Relaxed structures: HfO2

In HfO2, every O atom was replaced by S or Se. Each began in the structure of HfO2, and the atoms and the lattice relaxed within its symmetry.

HfS2 (I41/amd), relaxed in PBE (VASP):
{"group": "I4_1/amd", "origin": 2, "cell": {"a": 5.035, "c": 11.294}, "sites": [["Hf", "4b", 0, 0.25, 0.375], ["S", "8e", 0, 0.25, 0.1514]]}

HfSe2 (I41/amd), relaxed in PBE (VASP):
{"group": "I4_1/amd", "origin": 2, "cell": {"a": 5.306, "c": 11.506}, "sites": [["Hf", "4b", 0, 0.25, 0.375], ["Se", "8e", 0, 0.25, 0.1445]]}
